Orthorhombic YScAl2N4 from first principles

The starting structure is that of ScN (Fm-3m), with 1/2 of the Sc replaced by Al and 1/4 of the Sc replaced by Y in one ordered arrangement.

Quantum ESPRESSO relaxed the cell in PBEsol, with GBRV 1.5 ultrasoft PBEsol pseudopotentials, cutoffs of 50 Ry for the orbitals and 400 Ry for the density, and Gaussian smearing of 0.02 eV. That geometry also served for the hybrid HSE03 (VASP) and r2SCAN (VASP). A copy was also relaxed with the machine-learned potential MACE-MPA-0.

Computing times, on virtual CPUs of a shared server
Method | k-points | One run
PBEsol (Quantum ESPRESSO) | 8×6×4 | 2.5 min on 2 CPUs
r2SCAN (VASP) | 8×6×4 | not given
HSE03 (VASP) | 5×3×2 | not given
MACE-MPA-0 | n/a | under 1 s on 1 CPU
One run is the wall time to compute the 8-atom cell from scratch, at fixed geometry with those k-points, plus any analysis of its bands, orbitals and charges, which differs between methods.

A machine-learned potential finds that this structure, once disturbed, distorts and gains at least 137 meV per atom.

Property | Method and value
Band gap (eV) | PBEsol gives 0.65, HSE03 gives 1.67, r2SCAN gives 1.22
Formation energy (eV/atom) | PBEsol gives −1.347, MACE-MPA-0 gives −1.223
Volume per atom (Å³) | PBEsol gives 10.91, MACE-MPA-0 gives 11.20

In PBEsol the gap is direct; the valence edge is mainly N p; the conduction edge is mainly Y d and Sc d.

At 0 K, MACE-MPA-0 finds it unstable, with imaginary vibration at the zone centre (down to 284i cm⁻¹).

The crystal is orthorhombic (Pmmm). Its primitive cell in POSCAR format:
YScAl2N4
1.0
3.1224 0 0
0 4.4542 0
0 0 6.2746
N Al Sc Y
4 2 1 1
Direct
0 0.5 0.5
0.5 0 0.7346
0 0.5 0
0.5 0 0.2654
0.5 0.5 0.2598
0.5 0.5 0.7402
0 0 0.5
0 0 0

Y has 6 N at 2.23 to 2.28 Å; Sc has 6 N at 2.15 to 2.23 Å; Al has 6 N at 2.17 to 2.26 Å.